Crystal record: Ti3Pt3Ni2 (Ibam)

The starting structure is that of Ti3Pt5 (Ibam), with the Pt on one of its sites replaced by Ni.

VASP relaxed the atoms and the lattice in PBE, with PBE PAW potentials (Ti_pv, Ni_pv, Pt), a 520 eV cutoff, Gaussian smearing of 0.1 eV and 6×6×6 k-points along the computed cell's own vectors. The spins are collinear and spin–orbit coupling is left out, so no moment has an orbital part. An atom's moment is the part within a sphere round it, so the atoms' moments needn't add up to the cell's.

Computing times, on virtual CPUs of a shared server
Method | k-points | Work | Runs | Total CPU time
PBE (VASP) | 6×6×6 | 1 cell of 16 atoms, relaxed | 6 | 6.2 h
A total includes any relaxation, mostly from another method's geometry, and further runs for band edges, spin states, other properties or references, whose cells and meshes can differ.

The PBE formation energy is against the pure elements, each relaxed by the same method, and has no fitted corrections. In a test on known compounds, such values lay typically 0.05 eV per atom from measured enthalpies, and over 0.18 in one case of ten. It doesn't show whether the crystal is stable against other compounds.

Property | Method and value
Net spin moment of the 16-atom cell | PBE gives 0.00 μB
Formation energy | PBE gives −0.764 eV/atom
Volume | PBE gives 14.53 Å³ per atom

In PBE the state given has no atom with a moment of 0.1 μB or more, and no gap or one of under 0.1 eV. Its spins started with sizes of 1.5 μB on Ni. The crystal was first relaxed from a start with parallel spins, and two other patterns of signs were then tried at that geometry. Both ended with much the same moments as the first. An order that wasn't tried may lie lower. The relaxation kept the symmetry of the atoms and their starting spins. Any distortions of under 0.02 Å were then averaged out.

The crystal is orthorhombic, Ibam (No. 72), with a = 5.391 Å, b = 10.778 Å, c = 8.000 Å. These and the sites are of the conventional cell, and the computed one has 16 atoms.

Element | Site | Position | Spin moment in PBE (μB)
Ti | 8j | 0.2953, 0.1461, 0 | 0.00
Ti | 4a | 0, 0, 1/4 | 0.00
Ni | 8g | 0, 0.2485, 1/4 | 0.00
Pt | 8j | 0.2944, 0.3840, 0 | 0.00
Pt | 4b | 0, 1/2, 1/4 | 0.00